Relaxed structures: Ga7As5Sb2

One point defect at a time was put into Ga7As5Sb2: As-on-Ga antisite (site 2 of 7); Sb vacancy (site 2 of 2). The perfect cell has 42 atoms. Its lattice was held, and the atoms relaxed.

A neutral As-on-Ga antisite (site 2 of 7) in Ga7As5Sb2 (Cm), 42-atom cell, relaxed in r2SCAN:
42
Lattice="6.1586 -3.555 0.0004 -6.1586 -3.555 0.0004 0 2.3724 -23.472" pbc="T T T"
As 2.053 -3.564 -22.793
As -2.061 -3.548 -22.794
As 0.009 0.007 -22.794
Ga 2.053 -3.56 -20.345
Ga -2.059 -3.549 -20.345
Ga 0.006 0.006 -20.345
Sb 0 -2.368 -19.359
Sb 4.106 -2.368 -19.359
Sb -4.106 -2.368 -19.34
Ga -4.106 -2.369 -16.697
Ga 0 -2.369 -16.71
Ga 4.106 -2.369 -16.71
As -0.002 -4.738 -15.925
As -2.051 -1.183 -15.926
As 2.053 -1.187 -15.926
Ga -0.001 -4.737 -13.481
Ga -2.052 -1.182 -13.481
Ga 2.053 -1.185 -13.481
Sb -2.053 -3.552 -12.488
Sb 2.053 -3.554 -12.488
Sb 0 0.003 -12.489
Ga -2.052 -3.553 -9.845
Ga 2.053 -3.555 -9.845
Ga -0.001 0.002 -9.846
As -4.106 -2.372 -9.06
As 0.002 -2.368 -9.06
As 4.103 -2.368 -9.06
Ga -0.017 -2.379 -6.605
Ga 4.122 -2.379 -6.605
Ga -4.106 -2.35 -6.605
As 2.053 -1.184 -5.861
As 0 -4.739 -5.82
As -2.053 -1.184 -5.821
Ga 0.001 -4.739 -3.372
Ga -2.054 -1.184 -3.372
As 2.053 -1.185 -3.309
As 2.053 -3.707 -2.547
As -1.922 -3.48 -2.549
As -0.131 0.075 -2.55
Ga 2.053 -3.57 -0.094
Ga -2.04 -3.548 -0.095
Ga 6.146 -3.548 -0.095

A neutral As-on-Ga antisite (site 2 of 7) in Ga7As5Sb2 (Cm), 42-atom cell, relaxed in PBEsol:
42
Lattice="6.146 -3.5488 -0.0007 -6.146 -3.5488 -0.0007 0 2.3614 -23.4198" pbc="T T T"
As 2.049 -3.561 -22.746
As -2.055 -3.549 -22.746
As 0.006 0 -22.745
Ga 2.049 -3.56 -20.302
Ga -2.055 -3.549 -20.301
Ga 0.006 0 -20.301
Sb -4.097 -2.369 -19.293
Sb 0 -2.369 -19.312
Sb 4.097 -2.369 -19.312
Ga -4.097 -2.371 -16.659
Ga 0 -2.371 -16.673
Ga 4.097 -2.371 -16.673
As -0.002 -4.735 -15.893
As -2.047 -1.186 -15.892
As 2.049 -1.19 -15.892
Ga -0.001 -4.732 -13.453
Ga -2.047 -1.184 -13.452
Ga 2.049 -1.187 -13.452
Sb 2.049 -3.551 -12.458
Sb -2.049 -3.549 -12.458
Sb 0.001 0 -12.457
Ga 2.049 -3.552 -9.823
Ga -2.047 -3.549 -9.823
Ga -0.001 -0.001 -9.823
As -4.097 -2.37 -9.042
As 0.002 -2.366 -9.043
As 4.095 -2.366 -9.043
Ga -0.016 -2.376 -6.591
Ga 4.114 -2.376 -6.591
Ga -4.097 -2.348 -6.591
As 2.049 -1.184 -5.857
As 0 -4.733 -5.811
As -2.049 -1.184 -5.811
Ga 0.002 -4.731 -3.366
Ga -2.05 -1.182 -3.365
As 2.049 -1.184 -3.308
As 2.049 -3.685 -2.544
As -1.931 -3.482 -2.546
As -0.118 0.066 -2.546
Ga 2.049 -3.56 -0.093
Ga -2.039 -3.543 -0.095
Ga 6.136 -3.543 -0.095

A neutral Sb vacancy (site 2 of 2) in Ga7As5Sb2 (Cm), 42-atom cell, relaxed in r2SCAN:
41
Lattice="6.1586 -3.555 0.0004 -6.1586 -3.555 0.0004 0 2.3724 -23.472" pbc="T T T"
As -2.053 -3.624 -22.71
As 2.055 -3.54 -22.744
As -0.002 0.015 -22.745
Ga 2.291 -3.137 -20.276
Ga 4.106 -0.843 -20.276
Ga -0.238 0.418 -20.276
Sb -3.916 -2.323 -19.518
Sb -0.19 -2.323 -19.518
Ga -4.086 -2.351 -16.895
Ga -0.02 -2.351 -16.895
Ga 4.106 -2.361 -16.351
As 0.039 -4.708 -16.011
As -2.053 -1.212 -15.958
As 2.014 -1.153 -16.012
Ga 0.005 -4.731 -13.531
Ga -2.053 -1.177 -13.491
Ga 2.048 -1.176 -13.531
Sb -2.053 -3.559 -12.519
Sb 2.049 -3.541 -12.513
Sb 0.004 0.014 -12.513
Ga -2.053 -3.557 -9.846
Ga 2.048 -3.553 -9.844
Ga 0.005 0.002 -9.845
As -4.103 -2.368 -9.06
As -0.003 -2.368 -9.06
As 4.106 -2.374 -9.063
Ga -4.104 -2.373 -6.583
Ga -0.002 -2.373 -6.583
Ga 4.106 -2.379 -6.584
As -0.003 -4.744 -5.807
As -2.053 -1.195 -5.787
As 2.056 -1.189 -5.807
Ga -0.007 -4.746 -3.334
Ga -2.053 -1.204 -3.304
Ga 2.06 -1.191 -3.334
As 2.042 -3.559 -2.559
As 0.011 -0.004 -2.56
As -2.053 -3.582 -2.506
Ga 2.068 -3.568 -0.093
Ga -0.015 -0.013 -0.093
Ga -2.053 -3.566 -0.009

A neutral Sb vacancy (site 2 of 2) in Ga7As5Sb2 (Cm), 42-atom cell, relaxed in PBEsol:
41
Lattice="6.146 -3.5488 -0.0007 -6.146 -3.5488 -0.0007 0 2.3614 -23.4198" pbc="T T T"
As -2.049 -3.579 -22.661
As 2.072 -3.538 -22.655
As -0.023 0.011 -22.654
Ga 2.546 -3.255 -20.188
Ga 4.097 -0.577 -20.195
Ga -0.498 0.294 -20.187
Sb -4.092 -2.366 -19.497
Sb -0.005 -2.366 -19.497
Ga -4.096 -2.373 -16.872
Ga -0.001 -2.373 -16.872
Ga 4.097 -2.375 -16.384
As 0.038 -4.717 -15.981
As -2.049 -1.235 -15.976
As 2.011 -1.169 -15.98
Ga -0.001 -4.737 -13.509
Ga -2.049 -1.185 -13.504
Ga 2.05 -1.188 -13.508
Sb -2.049 -3.555 -12.498
Sb 2.049 -3.551 -12.498
Sb 0 -0.003 -12.497
Ga 2.046 -3.552 -9.833
Ga -2.049 -3.55 -9.834
Ga 0.003 -0.003 -9.833
As 4.097 -2.369 -9.05
As -4.096 -2.367 -9.046
As -0.002 -2.367 -9.046
Ga -4.095 -2.366 -6.57
Ga -0.003 -2.366 -6.57
Ga 4.097 -2.37 -6.573
As -0.001 -4.733 -5.793
As -2.049 -1.184 -5.771
As 2.049 -1.184 -5.792
Ga -0.001 -4.732 -3.321
Ga -2.049 -1.183 -3.287
Ga 2.049 -1.183 -3.32
As -2.049 -3.564 -2.523
As 2.035 -3.541 -2.525
As 0.014 0.007 -2.524
Ga 2.059 -3.555 -0.05
Ga -2.049 -3.532 -0.048
Ga -0.011 -0.006 -0.049
